Lu2CuN3 (Immm)

Lu2CuN3 was built from La2CoN3 (Immm) by replacing Co by Cu, then replacing La by Lu.

Method
PBEsol: plane-wave DFT (VASP), gave the structure
HSE06: hybrid DFT (our DFT code), at the PBEsol geometry
SevenNet-0: machine-learned potential, relaxed for itself

Computing times, on virtual CPUs of a shared AMD EPYC server
Method | k-points | One run
PBEsol (VASP) | 10×10×10 | not given
r2SCAN (our DFT code) | 10×10×10 | 60 s on 1 CPU
HSE06 (our DFT code) | 8×8×8 | 4.9 min on 6 CPUs
HSE06 (VASP) | 6×6×6 | not given
SevenNet-0 | n/a | under 1 s on 1 CPU
One run is the wall time to compute the 6-atom cell from scratch, at fixed geometry with those k-points, plus any analysis of its bands, orbitals and charges, which differs between methods.

HSE06 tends to make a metal's bands too wide and its moments too large, so a GGA is often nearer to measurement. The density of states is a broadened average over interpolated bands, and can be 20% or more from the value at the Fermi level itself.

Structure
{"space_group": "Immm (No. 71)", "abc_angstrom": [3.206, 3.689, 11.856], "angles": [90, 90, 90], "sites": [["N", "2d", 0, 0.5, 0], ["N", "4i", 0, 0, 0.1635], ["Cu", "2a", 0, 0, 0], ["Lu", "4i", 0, 0, 0.352]]}

Properties
Formation energy (eV/atom): PBEsol gives −1.023, SevenNet-0 gives −1.003
Volume per atom (Å³): PBEsol gives 11.68, SevenNet-0 gives 11.89
Bulk modulus (GPa): SevenNet-0 gives 184
Density of states at E_F (states/eV per atom): PBEsol gives 0.45, HSE06 gives 0.15

It has no band gap in PBEsol. It has none in HSE06 either. PBEsol in our DFT code has no result, as its electronic state failed the program's own checks.

Stability
At 0 K, SevenNet-0 finds no imaginary vibration in a supercell of 24 atoms.